Crystal record: LaPdCu4 (R3m)

The starting structure is that of SmPdCu4 (R3m), with Sm replaced by La.

How was it computed?
VASP relaxed the cell in PBEsol, with PBE PAW potentials (Cu, Pd, La), a 500 eV cutoff, Gaussian smearing of 0.1 eV. A copy was also relaxed with the machine-learned potential PET-OMat-S.

Computing times, on virtual CPUs of a shared server
Method | k-points | One run
PBEsol (VASP) | 8×8×8 | 3.5 min on 2 CPUs
PET-OMat-S | n/a | under 1 s on 1 CPU
One run is the wall time to compute the 6-atom cell from scratch, at fixed geometry with those k-points, plus any analysis of its bands, orbitals and charges, which differs between methods.

The density of states is a broadened average over interpolated bands, and can be 20% or more from the value at the Fermi level itself.

Where are the atoms?
data_LaPdCu4
_symmetry_space_group_name_H-M 'R3m'
_symmetry_Int_Tables_number 160
_cell_length_a 4.966
_cell_length_b 4.966
_cell_length_c 13.103
_cell_angle_alpha 90
_cell_angle_beta 90
_cell_angle_gamma 120
loop_
_atom_site_label
_atom_site_fract_x
_atom_site_fract_y
_atom_site_fract_z
Cu1 0.0013 0.5007 0.1319
Cu2 0 0 0.2267
Pd1 0 0 0.6282
La1 0 0 0.9995

What does the calculation predict?
Formation energy (eV/atom): PBEsol gives −0.243, PET-OMat-S gives −0.276
Volume per atom (Å³): PBEsol gives 15.55, PET-OMat-S gives 16.29
Bulk modulus (GPa): PET-OMat-S gives 96
Density of states at E_F (states/eV per atom): PBEsol gives 0.51

It has no band gap in PBEsol.

What is known of its stability?
At 0 K, PET-OMat-S finds no imaginary vibration in a supercell of 48 atoms.